Relaxed structures: LaAu3SiAl

A uniaxial stress strained LaAu3SiAl along [100]. Positive strain is tensile. Indices refer to the conventional cell of the ordered crystal (P2/m). The atoms and the rest of the lattice relaxed, so that the only stress is the imposed one.

LaAu3SiAl (P2/m), relaxed in PBE (GPAW):
{"group": "P2/m", "cell": {"a": 5.403, "b": 4.465, "c": 5.621, "beta": 117.42}, "sites": [["Al", "1h", 0.5, 0.5, 0.5], ["Au", "1e", 0.5, 0.5, 0], ["Au", "2m", 0.3216, 0, 0.6373], ["La", "1a", 0, 0, 0], ["Si", "1f", 0, 0.5, 0.5]]}

LaAu3SiAl (P2/m), relaxed in PBEsol (VASP):
{"group": "P2/m", "cell": {"a": 5.334, "b": 4.374, "c": 5.542, "beta": 117.99}, "sites": [["Al", "1h", 0.5, 0.5, 0.5], ["Au", "1e", 0.5, 0.5, 0], ["Au", "2m", 0.3204, 0, 0.6382], ["La", "1a", 0, 0, 0], ["Si", "1f", 0, 0.5, 0.5]]}

LaAu3SiAl (P2/m), relaxed in optB88-vdW (SIESTA):
{"group": "P2/m", "cell": {"a": 5.384, "b": 4.529, "c": 5.592, "beta": 117.11}, "sites": [["Al", "1h", 0.5, 0.5, 0.5], ["Au", "1e", 0.5, 0.5, 0], ["Au", "2m", 0.3257, 0, 0.6417], ["La", "1a", 0, 0, 0], ["Si", "1f", 0, 0.5, 0.5]]}

LaAu3SiAl (P2/m), -1.5% uniaxial strain along [100], relaxed in PBE (GPAW):
{"group": "P2/m", "cell": {"a": 5.322, "b": 4.486, "c": 5.631, "beta": 117.06}, "sites": [["Al", "1h", 0.5, 0.5, 0.5], ["Au", "1e", 0.5, 0.5, 0], ["Au", "2m", 0.3213, 0, 0.6373], ["La", "1a", 0, 0, 0], ["Si", "1f", 0, 0.5, 0.5]]}

LaAu3SiAl (P2/m), -1.5% uniaxial strain along [100], relaxed in PBEsol (VASP):
{"group": "P2/m", "cell": {"a": 5.254, "b": 4.393, "c": 5.549, "beta": 117.59}, "sites": [["Al", "1h", 0.5, 0.5, 0.5], ["Au", "1e", 0.5, 0.5, 0], ["Au", "2m", 0.3203, 0, 0.6382], ["La", "1a", 0, 0, 0], ["Si", "1f", 0, 0.5, 0.5]]}

LaAu3SiAl (P2/m), -1.5% uniaxial strain along [100], relaxed in optB88-vdW (SIESTA):
{"group": "P2/m", "cell": {"a": 5.303, "b": 4.549, "c": 5.605, "beta": 116.72}, "sites": [["Al", "1h", 0.5, 0.5, 0.5], ["Au", "1e", 0.5, 0.5, 0], ["Au", "2m", 0.3248, 0, 0.6415], ["La", "1a", 0, 0, 0], ["Si", "1f", 0, 0.5, 0.5]]}

LaAu3SiAl (P2/m), -3% uniaxial strain along [100], relaxed in PBE (GPAW):
{"group": "P2/m", "cell": {"a": 5.241, "b": 4.506, "c": 5.645, "beta": 116.64}, "sites": [["Al", "1h", 0.5, 0.5, 0.5], ["Au", "1e", 0.5, 0.5, 0], ["Au", "2m", 0.3209, 0, 0.6372], ["La", "1a", 0, 0, 0], ["Si", "1f", 0, 0.5, 0.5]]}

LaAu3SiAl (P2/m), -3% uniaxial strain along [100], relaxed in PBEsol (VASP):
{"group": "P2/m", "cell": {"a": 5.174, "b": 4.412, "c": 5.56, "beta": 117.15}, "sites": [["Al", "1h", 0.5, 0.5, 0.5], ["Au", "1e", 0.5, 0.5, 0], ["Au", "2m", 0.3201, 0, 0.638], ["La", "1a", 0, 0, 0], ["Si", "1f", 0, 0.5, 0.5]]}

LaAu3SiAl (P2/m), -3% uniaxial strain along [100], relaxed in optB88-vdW (SIESTA):
{"group": "P2/m", "cell": {"a": 5.222, "b": 4.565, "c": 5.625, "beta": 116.35}, "sites": [["Al", "1h", 0.5, 0.5, 0.5], ["Au", "1e", 0.5, 0.5, 0], ["Au", "2m", 0.3243, 0, 0.6412], ["La", "1a", 0, 0, 0], ["Si", "1f", 0, 0.5, 0.5]]}

LaAu3SiAl (P2/m), -4.5% uniaxial strain along [100], relaxed in PBE (GPAW):
{"group": "P2/m", "cell": {"a": 5.16, "b": 4.524, "c": 5.662, "beta": 116.17}, "sites": [["Al", "1h", 0.5, 0.5, 0.5], ["Au", "1e", 0.5, 0.5, 0], ["Au", "2m", 0.3207, 0, 0.6373], ["La", "1a", 0, 0, 0], ["Si", "1f", 0, 0.5, 0.5]]}

LaAu3SiAl (P2/m), -4.5% uniaxial strain along [100], relaxed in PBEsol (VASP):
{"group": "P2/m", "cell": {"a": 5.094, "b": 4.43, "c": 5.574, "beta": 116.67}, "sites": [["Al", "1h", 0.5, 0.5, 0.5], ["Au", "1e", 0.5, 0.5, 0], ["Au", "2m", 0.3199, 0, 0.6379], ["La", "1a", 0, 0, 0], ["Si", "1f", 0, 0.5, 0.5]]}

LaAu3SiAl (P2/m), -4.5% uniaxial strain along [100], relaxed in optB88-vdW (SIESTA):
{"group": "P2/m", "cell": {"a": 5.141, "b": 4.584, "c": 5.642, "beta": 115.85}, "sites": [["Al", "1h", 0.5, 0.5, 0.5], ["Au", "1e", 0.5, 0.5, 0], ["Au", "2m", 0.3236, 0, 0.6408], ["La", "1a", 0, 0, 0], ["Si", "1f", 0, 0.5, 0.5]]}

LaAu3SiAl (P2/m), -4.5% uniaxial strain along [100], other dimensions held, relaxed in PBE (GPAW):
{"group": "P2/m", "cell": {"a": 5.16, "b": 4.465, "c": 5.569, "beta": 116.36}, "sites": [["Al", "1h", 0.5, 0.5, 0.5], ["Au", "1e", 0.5, 0.5, 0], ["Au", "2m", 0.3203, 0, 0.6377], ["La", "1a", 0, 0, 0], ["Si", "1f", 0, 0.5, 0.5]]}

LaAu3SiAl (P2/m), -4.5% uniaxial strain along [100], other dimensions held, relaxed in PBEsol (VASP):
{"group": "P2/m", "cell": {"a": 5.094, "b": 4.374, "c": 5.489, "beta": 116.92}, "sites": [["Al", "1h", 0.5, 0.5, 0.5], ["Au", "1e", 0.5, 0.5, 0], ["Au", "2m", 0.3198, 0, 0.6384], ["La", "1a", 0, 0, 0], ["Si", "1f", 0, 0.5, 0.5]]}

LaAu3SiAl (P2/m), -4.5% uniaxial strain along [100], other dimensions held, relaxed in optB88-vdW (SIESTA):
{"group": "P2/m", "cell": {"a": 5.141, "b": 4.53, "c": 5.539, "beta": 116.04}, "sites": [["Al", "1h", 0.5, 0.5, 0.5], ["Au", "1e", 0.5, 0.5, 0], ["Au", "2m", 0.3235, 0, 0.6414], ["La", "1a", 0, 0, 0], ["Si", "1f", 0, 0.5, 0.5]]}
